Orthorhombic Pb2Sn2SeS3 from first principles

This crystal was modelled from Pb2Sn2SeTe3 (Cmmm; itself made from PbSnTe2 by substitution) by replacing Te by S.

How was it computed?
The geometry is from r2SCAN (our DFT code, 500 eV cutoff) under symmetry constraints. Values from the hybrid HSE06 (our DFT code) and PBEsol (our DFT code) follow a separate relaxation.

Computing times, on virtual CPUs of a shared AMD EPYC server
Method | k-points | One run
r2SCAN (our DFT code) | 4×4×7 | 36 s on 1 CPU
r2SCAN (VASP) | 4×4×7 | not given
PBEsol (our DFT code) | 4×4×7 | 24 s on 1 CPU
r2SCAN+rVV10+SOC (our DFT code) | 4×4×7 | 42 s on 2 CPUs
HISS (our DFT code) | 2×2×4 | 56 s on 1 CPU
HSE06 (our DFT code) | 2×2×4 | 50 s on 1 CPU
One run is the wall time to compute the 8-atom cell from scratch, at fixed geometry with those k-points, plus any analysis of its bands, orbitals and charges, which differs between methods. Semilocal runs correct the energies, forces and stresses of HISS (our DFT code) and HSE06 (our DFT code) for a coarse k-mesh, and a single run's time leaves them out.

A machine-learned potential finds that this structure, once disturbed, distorts and gains at least 6 meV per atom. The formation energy's elemental references include the S8 molecule.

What does the calculation predict?
Formation energy (eV/atom): r2SCAN gives −0.543, HSE06 gives −0.461, PBEsol gives −0.504
Volume per atom (Å³): r2SCAN gives 26.30, HSE06 gives 26.19, PBEsol gives 25.37
Bulk modulus (GPa): PBEsol gives 59
Shear modulus (GPa): PBEsol gives 32
Debye temperature from elasticity (K): PBEsol gives 245
Highest TO phonon at Γ (cm⁻¹): PBEsol gives 234

It has no band gap in r2SCAN. It has none in HISS or HSE06 either.

What is known of its stability?
The polar vibrations of monochalcogenides of Ge, Sn or Pb are sensitive to the pseudopotential, the basis and, with a narrow gap or none, the k-mesh. Under one functional, two programs can differ on them by tens of cm⁻¹, and even on whether the cell is stable, so a difference between methods needn't come from the functional. At 0 K, PBEsol finds it unstable, with imaginary vibration at the zone centre (down to 94i cm⁻¹).

Where are the atoms?
data_Pb2Sn2SeS3
_symmetry_space_group_name_H-M 'Cmmm'
_symmetry_Int_Tables_number 65
_cell_length_a 8.407
_cell_length_b 11.91
_cell_length_c 4.203
_cell_angle_alpha 90
_cell_angle_beta 90
_cell_angle_gamma 90
loop_
_atom_site_label
_atom_site_fract_x
_atom_site_fract_y
_atom_site_fract_z
Se1 0 0 0
Sn1 0.2559 0 0.5
S1 0.25 0.25 0.5
S2 0 0.5 0
Pb1 0 0.2535 0